Trigonal SrGaSb from first principles

This crystal was built from SrSiAs (R3; itself made from BaSi2 by substitution) by replacing As by Sb, then replacing Si by Ga.

Structure relaxed by PBEsol in a DFT program. Relaxed separately: the machine-learned potential PET-OMAD-S.

Computing times, on virtual CPUs of a shared Intel Xeon (Granite Rapids) server
Method | k-points | One run
PBEsol | 5×5×5 | 96 s on 1 CPU
HSE06 | 3×3×3 | 5.8 min on 2 CPUs
PET-OMAD-S | n/a | under 1 s on 1 CPU
One run is the wall time to compute the 12-atom cell from scratch, at fixed geometry with those k-points, plus any analysis of its bands, orbitals and charges, which differs between methods.

A machine-learned potential finds that this structure, once disturbed, distorts and gains at least 39 meV per atom.

Trigonal, R3 (No. 146, hexagonal axes), with a = 10.171 Å, c = 11.999 Å
Ga 3a (0, 0, 0.4388), 9b (0.1752, 0.3888, 0.0635)
Sb 3a (0, 0, 0.8318), 9b (0.3494, 0.0817, 0.1895)
Sr 9b (0.0734, 0.6315, 0.2828), 3a (0, 0, 0.1222)

At 0 K, PET-OMAD-S finds it unstable against strain.

Formation energy (eV/atom): PBEsol gives −0.486, PET-OMAD-S gives −0.481
Volume per atom (Å³): PBEsol gives 29.86, PET-OMAD-S gives 29.94

It has no band gap in PBEsol.